Crystal record: Pb2Zn3S5 (R3m)

Pb2Zn3S5 was derived from Pb2Cd3S5 (R3m; itself made from CdS by substitution) by replacing Cd by Zn.

r2SCAN: meta-GGA DFT (VASP), gave the structure
PBEsol: plane-wave DFT (VASP), relaxed for itself
MACE-MPA-0: machine-learned potential, relaxed for itself

Computing times, on virtual CPUs of a shared Intel Xeon server
Method | k-points | One run
r2SCAN (VASP) | 9×9×9 | 4.2 min on 16 CPUs
PBEsol (VASP) | 9×9×9 | 2.2 min on 8 CPUs
MACE-MPA-0 | n/a | under 1 s on 1 CPU
One run is the wall time to compute the 10-atom cell from scratch, at fixed geometry with those k-points, plus any analysis of its bands, orbitals and charges, which differs between methods.

A machine-learned potential finds that this structure, once disturbed, distorts and gains at least 48 meV per atom. Spin-orbit coupling is left out of the properties listed below, though the crystal holds Pb. The formation energy's elemental references include the S8 molecule.

Property | r2SCAN | PBEsol | MACE-MPA-0
Band gap (eV) | 0.91 | 0.58 | n/a
Formation energy (eV/atom) | −0.704 | −0.547 | −0.569
Volume per atom (Å³) | 24.71 | 24.11 | 25.27
Harmonic-mean electron mass (m_e) | 0.897 | 0.817 | n/a
Harmonic-mean hole mass (m_e) | 0.65 | 0.61 | n/a

In r2SCAN the gap is indirect; the valence edge is mainly S p; the conduction edge is mainly Pb p and S p.

At 0 K, MACE-MPA-0 finds a vibration that is very soft or unstable.

The crystal is trigonal (R3m). Its primitive cell in POSCAR format:
Pb2Zn3S5
1.0
3.8947 0 0
-1.9473 -3.3729 0
0 2.2486 -18.8133
S Zn Pb
5 3 2
Direct
0.9565 0.913 0.8695
0.5382 0.0765 0.6147
0.15 0.3 0.4501
0.7627 0.5254 0.288
0.3443 0.6885 0.0328
0.9998 0.9996 0.9994
0.1936 0.3871 0.5807
0.8062 0.6124 0.4186
0.5963 0.1926 0.7889
0.4024 0.8049 0.2073